Relaxed structures: Al12P9Sb2As

One point defect at a time was put into Al12P9Sb2As: P-on-Al antisite (site 8 of 8); P vacancy (site 4 of 6). The perfect cell has 24 atoms. Its lattice was held, and the atoms relaxed.

Al12P9Sb2As (Cm), relaxed in LDA (CP2K):
{"group": "Cm", "cell": {"a": 6.8, "b": 11.778, "c": 13.049, "beta": 100.0}, "sites": [["Al", "2a", 0.0798, 0, 0.245], ["Al", "2a", 0.1061, 0.5, 0.7643], ["Al", "2a", 0.3309, 0.5, 0.4923], ["Al", "2a", 0.3351, 0, 0.0045], ["Al", "4b", 0.0789, 0.1577, 0.7638], ["Al", "4b", 0.083, 0.3343, 0.246], ["Al", "4b", 0.3278, 0.1665, 0.4837], ["Al", "4b", 0.3347, 0.3328, 0.0045], ["As", "2a", 0.3948, 0.5, 0.6849], ["P", "2a", 0.1401, 0, 0.4285], ["P", "2a", 0.1514, 0.5, 0.9472], ["P", "2a", 0.3956, 0, 0.1878], ["P", "4b", 0.1444, 0.3346, 0.4292], ["P", "4b", 0.1477, 0.1655, 0.9466], ["P", "4b", 0.3961, 0.3323, 0.1878], ["Sb", "4b", 0.3954, 0.1665, 0.686]]}

A neutral P-on-Al antisite (site 8 of 8) in Al12P9Sb2As (Cm), 24-atom cell, relaxed in r2SCAN (VASP):
24
Lattice="0 0 -6.8599 0 -5.9408 3.43 -12.968 0 -2.2866" pbc="T T T"
P -9.825 -0.028 -6.876
P -7.486 -0.043 -6.882
Al -3.058 -1.983 -5.837
Al -12.88 -1.973 -5.717
P -10.501 -2.048 -5.674
P -0.686 -1.966 -5.723
Al -6.731 -3.973 -4.579
Sb -4.09 -3.974 -4.567
Al -6.736 -0.014 -4.577
Al -9.766 -1.977 -3.409
P -7.401 -1.993 -3.414
Al -12.89 -3.945 -2.273
P -0.67 -3.939 -2.272
P -0.677 -0.006 -2.281
P -10.535 -3.854 -2.218
Al -3.044 -3.85 -2.223
Al -3.051 -0.111 -2.234
Sb -4.098 -5.938 -1.157
Al -6.589 -2.001 -1.154
As -4.082 -1.977 -1.143
P -7.394 -3.954 -0.015
Al -9.756 -3.941 -0.005
Al -12.886 -5.93 1.146
P -10.508 -5.932 1.057

A neutral P-on-Al antisite (site 8 of 8) in Al12P9Sb2As (Cm), 24-atom cell, relaxed in PBE (Quantum ESPRESSO):
24
Lattice="-0.0001 0 -6.9029 0 -5.9781 3.4514 -13.0496 0 -2.3011" pbc="T T T"
P -9.883 -0.019 -6.915
P -7.517 -0.034 -6.92
Al -3.073 -1.996 -5.87
Al -12.966 -1.988 -5.752
P -0.686 -1.983 -5.761
P -10.574 -2.057 -5.711
Al -6.767 -3.993 -4.606
Sb -4.112 -3.997 -4.596
Al -6.771 -0.01 -4.603
Al -9.833 -1.99 -3.433
P -7.452 -2.002 -3.435
Al -12.973 -3.975 -2.291
P -0.676 -3.967 -2.289
P -0.682 -0.008 -2.296
P -10.598 -3.899 -2.245
Al -3.063 -3.878 -2.239
Al -3.07 -0.108 -2.25
Sb -4.119 -5.977 -1.163
Al -6.64 -2.008 -1.159
As -4.11 -1.99 -1.15
Al -9.822 -3.968 -0.006
P -7.444 -3.976 -0.012
P -10.58 -5.967 1.067
Al -12.971 -5.969 1.151

A neutral P-on-Al antisite (site 8 of 8) in Al12P9Sb2As (Cm), 24-atom cell, relaxed in LDA (CP2K):
24
Lattice="-0.0001 0 -6.8002 0 -5.8892 3.4001 -12.8505 0 -2.2669" pbc="T T T"
P -9.739 -0.016 -6.811
P -7.41 -0.03 -6.815
Al -3.036 -1.969 -5.784
Al -12.767 -1.957 -5.669
P -0.677 -1.958 -5.677
P -10.407 -2.019 -5.63
Al -6.661 -3.933 -4.534
Sb -4.05 -3.939 -4.528
Al -6.662 -0.008 -4.535
Sb -4.053 0 -4.548
Al -9.677 -1.96 -3.382
P -7.332 -1.969 -3.381
Al -12.774 -3.922 -2.26
P -0.67 -3.907 -2.256
P -0.676 -0.009 -2.26
P -10.427 -3.856 -2.219
Al -3.028 -3.819 -2.206
Al -3.034 -0.107 -2.216
Al -6.535 -1.973 -1.138
As -4.052 -1.959 -1.132
Al -9.665 -3.909 -0.006
P -7.323 -3.915 -0.011
Al -12.773 -5.881 1.136
P -10.415 -5.877 1.059

A neutral P vacancy (site 4 of 6) in Al12P9Sb2As (Cm), 24-atom cell, spin-polarized, relaxed in r2SCAN (VASP):
23
Lattice="0 0 -6.8599 0 -5.9408 3.43 -12.968 0 -2.2866" pbc="T T T"
P -10.392 -1.774 -5.779
Al -12.895 -5.902 -5.707
Al -3.113 -2.105 -5.741
P -0.714 -1.966 -5.722
Al -12.815 -1.895 -5.749
Al -6.764 -0.049 -4.594
Sb -4.106 -0.046 -4.573
Sb -4.331 -4.073 -4.515
Al -7.099 -4.213 -4.382
Al -9.463 -5.665 -3.513
P -7.429 -2.005 -3.366
Al -9.801 -1.851 -3.423
Al -12.902 -3.932 -2.299
P -10.529 -3.85 -2.317
Al -3.029 -3.926 -2.282
P -0.654 -3.888 -2.313
Al -3.081 -0.099 -2.203
Al -6.391 -2.42 -1.305
As -3.995 -2.048 -1.118
Al -9.793 -3.827 -0.04
P -7.428 -4.019 0.056
P -10.513 -5.809 1.143
P -0.697 -5.914 1.152

A neutral P vacancy (site 4 of 6) in Al12P9Sb2As (Cm), 24-atom cell, spin-polarized, relaxed in PBE (Quantum ESPRESSO) (doubtful):
23
Lattice="-0.0001 0 -6.9029 0 -5.9781 3.4514 -13.0496 0 -2.3011" pbc="T T T"
Al -3.14 -2.093 -5.779
P -0.72 -1.979 -5.751
Al -12.909 -1.912 -5.773
P -10.478 -1.798 -5.775
Al -12.961 -5.945 -5.73
Sb -4.193 -0.032 -4.623
Sb -4.344 -4.088 -4.549
Al -7.113 -4.228 -4.404
Al -9.513 -5.735 -3.456
P -7.469 -1.987 -3.454
Al -9.851 -1.869 -3.416
Al -12.977 -3.961 -2.302
Al -3.035 -3.965 -2.298
P -10.582 -3.88 -2.297
P -0.647 -3.924 -2.316
Al -3.111 -0.087 -2.249
Al -6.408 -2.512 -1.413
Al -6.896 -5.962 -1.271
As -4.006 -2.059 -1.145
Al -9.847 -3.853 -0.001
P -7.47 -4.026 0.065
P -0.703 -5.952 1.167
P -10.553 -5.852 1.202

A neutral P vacancy (site 4 of 6) in Al12P9Sb2As (Cm), 24-atom cell, spin-polarized, relaxed in LDA (CP2K) (doubtful):
23
Lattice="-0.0001 0 -6.8002 0 -5.8892 3.4001 -12.8505 0 -2.2669" pbc="T T T"
Al -3.094 -2.05 -5.703
P -0.707 -1.957 -5.668
Al -12.714 -1.889 -5.688
P -10.317 -1.786 -5.689
Al -12.764 -5.861 -5.64
Al -6.782 -0.006 -4.671
Sb -4.126 -0.03 -4.553
Sb -4.26 -4.019 -4.492
Al -6.962 -4.176 -4.368
Al -9.342 -5.684 -3.402
P -7.348 -1.973 -3.402
Al -9.699 -1.856 -3.365
Al -12.776 -3.913 -2.273
Al -3.015 -3.896 -2.259
P -0.652 -3.867 -2.282
P -10.411 -3.848 -2.271
Al -3.069 -0.087 -2.214
Al -6.368 -2.32 -1.31
As -3.968 -2.014 -1.124
P -7.351 -3.967 0.041
Al -9.697 -3.81 -0.003
P -0.694 -5.869 1.151
P -10.385 -5.777 1.191
